Computed properties of Hf3Nb (Pmm2)

This crystal was derived from Hf3Zr (Pmm2; itself made from Hf by substitution) by replacing Zr by Nb.

The geometry is from PBEsol (our DFT code, 420 eV cutoff) under symmetry constraints.

Computing times, on virtual CPUs of a shared Intel Xeon (Granite Rapids) server
Method | k-points | One run
PBEsol (our DFT code) | 11×7×7 | 75 s on 1 CPU
r2SCAN (VASP) | 11×7×7 | not given
One run is the wall time to compute the 4-atom cell from scratch, at fixed geometry with those k-points, plus any analysis of its bands, orbitals and charges, which differs between methods.

The density of states is a broadened average over interpolated bands, and can be 20% or more from the value at the Fermi level itself. The Fermi velocity is from interpolated bands, which at times puts it 10 to 20% too low.

The crystal is orthorhombic, Pmm2 (No. 25), with a = 3.505 Å, b = 4.671 Å, c = 5.002 Å. Its sites are Nb 1d (1/2, 1/2, 0.698); Hf 1a (0, 0, 0.791), 1c (1/2, 0, 0.311), 1b (0, 1/2, 0.200).

Formation energy (eV/atom): PBEsol gives 0.095
Volume per atom (Å³): PBEsol gives 20.47
Density of states at E_F (states/eV per atom): PBEsol gives 0.94
Mean Fermi velocity (10⁵ m/s): PBEsol gives 3.5

It has no band gap in PBEsol, and the states at the Fermi level are mainly Hf d and Nb d. The machine-learned potential MACE-MPA-0 has no result, as it relaxes the crystal to another structure.

In PBEsol it is unstable against its elements.